Computed properties of Ba2MgCu (R3m)

This crystal was built from Ba2MgPd (R3m) by replacing Pd by Cu.

Our DFT code relaxed the cell in r2SCAN, with our DFT code's soft PAW datasets, plane waves to 500 eV, Gaussian smearing of 0.1 eV. A copy was also relaxed with PBEsol (our DFT code).

Computing times, on virtual CPUs of a shared AMD EPYC server
Method | k-points | One run
r2SCAN (our DFT code) | 8×8×8 | 64 s on 1 CPU
PBEsol (our DFT code) | 8×8×8 | 33 s on 1 CPU
SCAN (VASP) | 8×8×8 | not given
HSE06 (our DFT code) | 7×7×7 | 46 s on 6 CPUs
M06-SX (VASP) | 8×8×8 | not given
One run is the wall time to compute the 4-atom cell from scratch, at fixed geometry with those k-points, plus any analysis of its bands, orbitals and charges, which differs between methods. M06-SX (VASP) takes its exact exchange from every second k-point along each axis.

The plasma energy is the unscreened one, from the bands' slopes on the Fermi surface, which was sampled on a fine grid of its own, and not on the k-mesh. It is not the plasmon's energy, which is shifted by transitions between bands. Among metals that have been measured, Drude fits to optical data mostly come within 10% of such values for simple and noble metals. They are up to about 40% lower for transition metals and their compounds, and lower still for strongly correlated ones. The mean over directions is a root mean square. The resistivity is only the part that phonons cause in a perfect, ordered crystal, by the Boltzmann equation with harmonic phonons and no thermal expansion. In tests, half of 74 compounds measured 1.1 to 2 times r2SCAN's value, or 1.2 to 2.1 times PBEsol's, in part from their defects. A quarter measured more, carbides often several times as much, and a few about a third less than was computed. The mean over directions is the inverse of the mean conductivity, and is near a polycrystal's value.

The crystal is trigonal (R3m). Its primitive cell in fractional coordinates:
a, b, c = 4.742, 4.742, 9.1 Å; α, β, γ = 105.1°, 105.1°, 60°
Mg 0.5782 0.5782 0.7345
Cu 0.2448 0.2448 0.7344
Ba 0.9986 0.9986 0.9957
Ba 0.8244 0.8244 0.4731

Property | r2SCAN | PBEsol
Formation energy (eV/atom) | 0.027 | 0.027
Volume per atom (Å³) | 42.26 | 39.11
Resistivity from phonons at 300 K (mean over directions), in μΩ cm | 51.0 | 49.4
Drude plasma energy (mean over directions), in eV | 3.18 | 3.16

It has no band gap in r2SCAN. It has none in HSE06 or M06-SX either. Local-orbital PBEsol in the program CP2K has no result, as it failed a test of convergence.

At 0 K, r2SCAN finds no imaginary vibration in a supercell of 108 atoms. In r2SCAN it is unstable against its elements.